Computed properties of YBiOS2 (Ima2)

YBiOS2 was modelled from Bi2OS2 (Ibam) by replacing 50% of the Bi by Y in an ordered pattern.

How was it computed?
We optimised the atoms and lattice with plane-wave r2SCAN in our DFT code, keeping the symmetry. We then ran the hybrid HSE06 (our DFT code) on the result. For comparison we relaxed it with PBEsol (our DFT code).

Computing times, on virtual CPUs of a shared AMD EPYC server
Method | k-points | One run
r2SCAN (our DFT code) | 6×6×6 | 99 s on 1 CPU
PBEsol (our DFT code) | 6×6×6 | 65 s on 1 CPU
mBEEF (VASP) | 6×6×6 | not given
r2SCAN+D3(BJ) (our DFT code) | 6×6×6 | 73 s on 1 CPU
r2SCAN0 (VASP) | 3×3×3 | not given
HSE06 (our DFT code) | 3×3×3 | 61 s on 1 CPU
One run is the wall time to compute the 10-atom cell from scratch, at fixed geometry with those k-points, plus any analysis of its bands, orbitals and charges, which differs between methods.

Spin-orbit coupling is left out of the properties listed below, though the crystal holds Bi. The formation energy's elemental references include the S8 molecule.

What does the calculation predict?
Property | Method and value
Band gap (eV) | r2SCAN gives 1.94, HSE06 gives 2.35, PBEsol gives 1.45
Formation energy (eV/atom) | r2SCAN gives −1.810, PBEsol gives −1.672
Volume per atom (Å³) | r2SCAN gives 20.71, PBEsol gives 20.05
Mean static permittivity | PBEsol gives 59.2
Bulk modulus (GPa) | PBEsol gives 78

In r2SCAN the gap is indirect; the valence edge is mainly S p; the conduction edge is mainly Bi p. r2SCAN0 typically makes a semiconductor's gap 0.7 eV too wide. The hybrid r2SCAN0 in the program VASP disagrees on the band gap, giving 3.26 eV.

What is known of its stability?
At 0 K, r2SCAN finds a vibration that is very soft or unstable, though PBEsol finds no imaginary vibration at the zone centre.

Where are the atoms?
The crystal is orthorhombic (Ima2). Its primitive cell in extended XYZ format, in Å:
10
Lattice="-3.3708 2.8186 -5.4503 3.3708 2.8186 5.4503 3.3708 -2.8186 -5.4503" pbc="T T T"
O 0 4.228 -0.171
O 0 1.409 -0.171
S 1.079 2.819 -3.816
S 2.45 0 -1.382
S 0.921 0 -6.832
S 2.292 2.819 1.634
Y 1.48 2.819 -1.105
Y 5.262 0 -1.105
Bi 1.908 0 -4.427
Bi -1.908 2.819 -4.427